Relaxed structures: YSc2GaN4

Biaxial strain was applied to YSc2GaN4 in the (001) plane. Positive strain is tensile. Indices refer to the conventional cell of the ordered crystal (Cmmm). On the tetragonal axes of the simpler crystal in which Ga and Y aren't told apart, (001) is of the type {100}. The atoms and the rest of the lattice relaxed, so that the only stress is the imposed one.

YSc2GaN4 (Cmmm), -0.8% biaxial strain in the (001) plane, relaxed in r2SCAN (VASP):
{"group": "Cmmm", "cell": {"a": 6.287, "b": 9.204, "c": 3.22}, "sites": [["Ga", "2a", 0, 0, 0], ["N", "4h", 0.231, 0, 0.5], ["N", "4i", 0, 0.2475, 0], ["Sc", "4f", 0.25, 0.25, 0.5], ["Y", "2b", 0, 0.5, 0]]}

YSc2GaN4 (Cmmm), -0.8% biaxial strain in the (001) plane, relaxed in PBEsol (Quantum ESPRESSO):
{"group": "Cmmm", "cell": {"a": 6.233, "b": 9.155, "c": 3.199}, "sites": [["Ga", "2a", 0, 0, 0], ["N", "4h", 0.2313, 0, 0.5], ["N", "4i", 0, 0.2483, 0], ["Sc", "4f", 0.25, 0.25, 0.5], ["Y", "2b", 0, 0.5, 0]]}

YSc2GaN4 (Cmmm), -1.6% biaxial strain in the (001) plane, relaxed in r2SCAN (VASP):
{"group": "Cmmm", "cell": {"a": 6.236, "b": 9.13, "c": 3.236}, "sites": [["Ga", "2a", 0, 0, 0], ["N", "4h", 0.2319, 0, 0.5], ["N", "4i", 0, 0.2463, 0], ["Sc", "4f", 0.25, 0.25, 0.5], ["Y", "2b", 0, 0.5, 0]]}

YSc2GaN4 (Cmmm), -1.6% biaxial strain in the (001) plane, relaxed in PBEsol (Quantum ESPRESSO):
{"group": "Cmmm", "cell": {"a": 6.182, "b": 9.082, "c": 3.215}, "sites": [["Ga", "2a", 0, 0, 0], ["N", "4h", 0.2322, 0, 0.5], ["N", "4i", 0, 0.2471, 0], ["Sc", "4f", 0.25, 0.25, 0.5], ["Y", "2b", 0, 0.5, 0]]}

YSc2GaN4 (Cmmm), -2.4% biaxial strain in the (001) plane, relaxed in r2SCAN (VASP):
{"group": "Cmmm", "cell": {"a": 6.186, "b": 9.056, "c": 3.252}, "sites": [["Ga", "2a", 0, 0, 0], ["N", "4h", 0.2329, 0, 0.5], ["N", "4i", 0, 0.2451, 0], ["Sc", "4f", 0.25, 0.25, 0.5], ["Y", "2b", 0, 0.5, 0]]}

YSc2GaN4 (Cmmm), -2.4% biaxial strain in the (001) plane, relaxed in PBEsol (Quantum ESPRESSO):
{"group": "Cmmm", "cell": {"a": 6.132, "b": 9.008, "c": 3.232}, "sites": [["Ga", "2a", 0, 0, 0], ["N", "4h", 0.2331, 0, 0.5], ["N", "4i", 0, 0.246, 0], ["Sc", "4f", 0.25, 0.25, 0.5], ["Y", "2b", 0, 0.5, 0]]}

YSc2GaN4 (Cmmm), -2.4% biaxial strain in the (001) plane, other dimensions held, relaxed in r2SCAN (VASP):
{"group": "Cmmm", "cell": {"a": 6.186, "b": 9.056, "c": 3.205}, "sites": [["Ga", "2a", 0, 0, 0], ["N", "4h", 0.2314, 0, 0.5], ["N", "4i", 0, 0.2459, 0], ["Sc", "4f", 0.25, 0.25, 0.5], ["Y", "2b", 0, 0.5, 0]]}

YSc2GaN4 (Cmmm), -2.4% biaxial strain in the (001) plane, other dimensions held, relaxed in PBEsol (Quantum ESPRESSO):
{"group": "Cmmm", "cell": {"a": 6.132, "b": 9.008, "c": 3.184}, "sites": [["Ga", "2a", 0, 0, 0], ["N", "4h", 0.2317, 0, 0.5], ["N", "4i", 0, 0.2468, 0], ["Sc", "4f", 0.25, 0.25, 0.5], ["Y", "2b", 0, 0.5, 0]]}
